Relaxed structures: MgMoO4

One point defect at a time was put into MgMoO4: Mo vacancy; O interstitial. The perfect cell has 36 atoms. Its lattice was held, and the atoms relaxed.

MgMoO4 (Cmcm), relaxed in HSE06:
{"group": "Cmcm", "cell": {"a": 5.728, "b": 8.665, "c": 6.421}, "sites": [["Mg", "4a", 0, 0, 0], ["Mo", "4c", 0, 0.3537, 0.75], ["O", "8f", 0, 0.2358, 0.5346], ["O", "8g", 0.2433, 0.0277, 0.25]]}

A neutral Mo vacancy in MgMoO4 (Cmcm), 36-atom cell, spin-polarized, relaxed in HSE06:
35
Lattice="2.8642 -4.3323 6.4213 2.8642 4.3323 6.4213 -5.7283 0 6.4213" pbc="T T T"
Mg 0.05 -0.053 3.146
O 2.054 -1.632 4.748
O 1.394 -0.424 4.817
O -1.366 -0.233 4.762
O 2.545 -2.014 5.869
O 0.08 1.974 6.154
Mg 0.07 -0.065 6.413
O -0.067 -2.086 6.645
O 2.902 2.263 6.595
O 1.495 -4.068 7.95
O -4.354 0.225 7.891
O -1.37 0.181 7.937
Mo -0.007 -3.086 8.033
O 1.428 0.207 8.024
Mo -2.84 1.192 7.97
Mo 2.901 1.228 7.968
O 2.889 2.272 9.331
O -0.011 -2.055 9.41
O -2.835 2.133 9.411
Mg 0.013 0 9.622
O 2.914 -2.356 9.807
O 0.048 2.073 9.804
Mo 2.941 -1.331 11.194
O 1.519 -0.282 11.227
O 4.414 -0.284 11.161
O -1.208 -0.049 11.209
Mo 0.027 3.086 11.191
O -1.459 4.122 11.164
O 0.037 2.082 12.585
Mg -0.002 0.006 12.807
O 0.021 -2.042 13.07
O 1.377 0.225 14.498
O -1.314 0.256 14.494
Mg 0.031 -0.229 16.017
Mg 0.004 0.008 19.16

A neutral Mo vacancy in MgMoO4 (Cmcm), 36-atom cell, spin-polarized, relaxed in PBEsol:
35
Lattice="2.8659 -4.3125 6.3763 2.8659 4.3125 6.3763 -5.7318 0 6.3763" pbc="T T T"
Mg 0.048 -0.056 3.119
O 2.082 -1.636 4.718
O -1.349 -0.207 4.733
O 1.404 -0.415 4.78
O 2.571 -2.017 5.867
O 0.078 1.979 6.136
Mg 0.066 -0.063 6.37
O 2.899 2.264 6.525
O -0.063 -2.091 6.564
O -4.363 0.197 7.844
O 1.506 -4.077 7.9
O -1.36 0.148 7.888
Mo -2.839 1.169 7.921
Mo 2.899 1.21 7.904
Mo -0.007 -3.09 7.973
O 1.418 0.181 7.963
O 2.885 2.244 9.295
O -0.015 -2.057 9.368
O -2.835 2.112 9.379
Mg 0.01 0 9.559
O 2.914 -2.334 9.708
O 0.051 2.074 9.707
Mo 2.938 -1.305 11.112
O 1.498 -0.254 11.144
O 4.414 -0.247 11.077
O -1.235 -0.006 11.132
Mo 0.029 3.091 11.112
O -1.462 4.136 11.083
O 0.038 2.083 12.524
Mg -0.004 0.004 12.71
O 0.024 -2.046 12.955
O -1.308 0.234 14.383
O 1.371 0.195 14.383
Mg 0.028 -0.223 15.9
Mg 0.001 0.043 19.024

A neutral Mo vacancy in MgMoO4 (Cmcm), 36-atom cell, spin-polarized, relaxed in r2SCAN:
35
Lattice="2.8694 -4.3075 6.3506 2.8694 4.3075 6.3506 -5.7388 0 6.3506" pbc="T T T"
Mg 0.051 -0.058 3.11
O 2.082 -1.63 4.701
O -1.352 -0.205 4.713
O 1.414 -0.399 4.762
O 2.587 -2.003 5.841
O 0.074 1.981 6.116
Mg 0.065 -0.063 6.34
O -0.056 -2.088 6.533
O 2.902 2.254 6.489
O -4.366 0.194 7.817
O 1.508 -4.076 7.867
Mo -0.005 -3.087 7.939
O -1.364 0.147 7.858
O 1.42 0.174 7.93
Mo -2.843 1.167 7.893
Mo 2.902 1.203 7.867
O -0.016 -2.057 9.333
O -2.837 2.119 9.342
O 2.891 2.239 9.254
Mg 0.009 -0.002 9.517
O 2.919 -2.328 9.671
O 0.047 2.071 9.667
O 4.414 -0.239 11.036
O -1.463 4.135 11.04
Mo 2.938 -1.297 11.07
O 1.497 -0.247 11.099
O -1.242 -0.026 11.086
Mo 0.029 3.089 11.068
O 0.035 2.079 12.476
Mg -0.004 0 12.661
O 0.02 -2.05 12.898
O -1.312 0.227 14.324
O 1.375 0.193 14.323
Mg 0.028 -0.214 15.839
Mg 0.004 0.034 18.949

A neutral O interstitial in MgMoO4 (Cmcm), 36-atom cell, relaxed in HSE06:
37
Lattice="2.8642 -4.3323 6.4213 2.8642 4.3323 6.4213 -5.7283 0 6.4213" pbc="T T T"
Mg -0.167 -0.044 3.379
O 1.315 -0.257 4.937
O -1.49 -0.22 4.935
O -0.028 2.054 6.235
Mg -0.003 0 6.489
O -0.048 -2.045 6.691
O 2.75 2.272 6.683
O -4.132 0.063 7.34
O 1.462 -4.085 8.067
Mo -0.027 -3.066 8.072
O 1.37 0.201 8.095
O -1.305 0.325 8.089
Mo -2.787 1.292 8.065
Mo 2.809 1.263 8.074
O -4.138 0.063 8.783
O -2.858 2.354 9.414
O -0.051 -2.045 9.456
O 2.776 2.265 9.471
Mg -0.011 0.002 9.711
O -2.925 -2.3 9.907
O 2.77 -2.311 9.892
O -0.011 2.06 9.919
O 4.245 -0.231 11.218
O -1.57 4.068 11.197
Mo -2.927 -1.261 11.276
Mo 2.79 -1.277 11.262
O -1.456 -0.233 11.266
O 1.328 -0.241 11.284
Mo -0.092 3.069 11.307
O -2.907 -2.289 12.653
O -0.093 2.014 12.662
Mg 5.563 -0.024 12.761
Mg -0.063 0.012 12.878
O 0.034 -1.982 13.13
O -1.436 0.254 14.476
O 1.367 0.253 14.474
Mg -0.055 0.029 16.046

A neutral O interstitial in MgMoO4 (Cmcm), 36-atom cell, relaxed in PBEsol:
37
Lattice="2.8659 -4.3125 6.3763 2.8659 4.3125 6.3763 -5.7318 0 6.3763" pbc="T T T"
Mg -0.179 -0.042 3.352
O -1.486 -0.184 4.917
O 1.307 -0.226 4.887
O -0.02 2.06 6.217
Mg -0.005 0.004 6.443
O -0.048 -2.047 6.614
O 2.751 2.254 6.61
O -4.131 0.033 7.266
O 1.473 -4.094 8.011
Mo -0.028 -3.069 8.014
O 1.363 0.17 8.038
O -1.296 0.297 8.036
Mo 2.811 1.24 8.017
Mo -2.79 1.269 8.011
O -4.135 0.024 8.736
O -0.053 -2.047 9.416
O 2.776 2.241 9.434
O -2.862 2.33 9.381
Mg -0.011 0.009 9.643
O -2.917 -2.284 9.81
O 2.77 -2.292 9.79
O -0.007 2.074 9.829
O 4.25 -0.195 11.126
O -1.584 4.08 11.129
Mo 2.791 -1.254 11.178
Mo -2.927 -1.236 11.191
O -1.447 -0.2 11.184
O 1.322 -0.211 11.207
Mo -0.093 3.075 11.241
O -2.91 -2.26 12.591
O -0.088 2.009 12.607
Mg 5.555 -0.016 12.674
Mg -0.062 0.006 12.787
O 0.037 -1.987 13.01
O -1.431 0.222 14.371
O 1.359 0.221 14.372
Mg -0.056 0.025 15.933

A neutral O interstitial in MgMoO4 (Cmcm), 36-atom cell, relaxed in r2SCAN:
37
Lattice="2.8694 -4.3075 6.3506 2.8694 4.3075 6.3506 -5.7388 0 6.3506" pbc="T T T"
Mg -0.173 -0.042 3.34
O -1.49 -0.181 4.893
O 1.311 -0.223 4.878
O -0.024 2.059 6.199
Mg -0.008 0.003 6.419
O -0.048 -2.047 6.586
O 2.756 2.249 6.578
O -4.136 0.031 7.235
O 1.475 -4.094 7.979
Mo -0.028 -3.069 7.984
O 1.365 0.169 8.007
O -1.306 0.288 8.004
Mo 2.814 1.237 7.984
Mo -2.794 1.268 7.978
O -4.142 0.026 8.705
O -2.868 2.328 9.345
O -0.052 -2.047 9.383
O 2.782 2.238 9.399
Mg -0.012 0.007 9.603
O -2.922 -2.28 9.768
O 2.778 -2.288 9.75
O -0.009 2.071 9.781
Mo 2.796 -1.25 11.135
Mo -2.931 -1.233 11.148
O -1.452 -0.194 11.138
O 4.255 -0.19 11.087
O -1.583 4.079 11.075
O 1.326 -0.207 11.16
Mo -0.094 3.073 11.191
O -2.909 -2.258 12.545
Mg 5.568 -0.016 12.623
O -0.086 2.007 12.554
Mg -0.062 0.008 12.734
O 0.033 -1.985 12.952
O -1.435 0.217 14.312
O 1.363 0.217 14.313
Mg -0.058 0.027 15.868
